Relaxed structures: MgCd2ZnS4

In MgCd2ZnS4, one Zn atom in 4 was replaced by Fe or Cu. All runs used one cell of 32 atoms, in which the atoms and the lattice relaxed.

Fe substituting for Zn in MgCd2ZnS4 (P3m1), 1 in 4, spin-polarized, relaxed in PBEsol (VASP):
{"group": "P3m1", "cell": {"a": 8.001, "c": 13.141}, "sites": [["Cd", "1b", "1/3", "2/3", 0.5084], ["Cd", "1b", "1/3", "2/3", 0.999], ["Cd", "3d", 0.3323, 0.1662, 0.9986], ["Cd", "3d", 0.3334, 0.1667, 0.5091], ["Fe", "1a", 0, 0, 0.7491], ["Mg", "1a", 0, 0, 0.2504], ["Mg", "3d", 0.5001, 0.0001, 0.25], ["S", "1a", 0, 0, 0.436], ["S", "1a", 0, 0, 0.923], ["S", "1b", "1/3", "2/3", 0.1903], ["S", "1b", "1/3", "2/3", 0.7002], ["S", "3d", 0.33, 0.165, 0.7011], ["S", "3d", 0.3329, 0.1665, 0.1899], ["S", "3d", 0.5, 0, 0.9272], ["S", "3d", 0.5001, 0.0003, 0.4358], ["Zn", "3d", 0.5003, 0.0006, 0.7503]]}

Cu substituting for Zn in MgCd2ZnS4 (P3m1), 1 in 4, spin-polarized, relaxed in PBEsol (VASP):
{"group": "P3m1", "cell": {"a": 7.972, "c": 13.159}, "sites": [["Cd", "1b", "1/3", "2/3", 0.509], ["Cd", "1b", "1/3", "2/3", 0.9982], ["Cd", "3d", 0.3295, 0.1648, 0.9987], ["Cd", "3d", 0.3332, 0.1666, 0.5109], ["Cu", "1a", 0, 0, 0.7486], ["Mg", "1a", 0, 0, 0.2508], ["Mg", "3d", 0.0001, 0.5, 0.2503], ["S", "1a", 0, 0, 0.436], ["S", "1a", 0, 0, 0.9214], ["S", "1b", "1/3", "2/3", 0.1894], ["S", "1b", "1/3", "2/3", 0.7004], ["S", "3d", 0.3287, 0.1643, 0.7015], ["S", "3d", 0.3331, 0.1665, 0.1897], ["S", "3d", 0.5003, 0.0007, 0.4357], ["S", "3d", 0.5005, 0.0009, 0.9266], ["Zn", "3d", 0.5014, 0.0028, 0.7495]]}
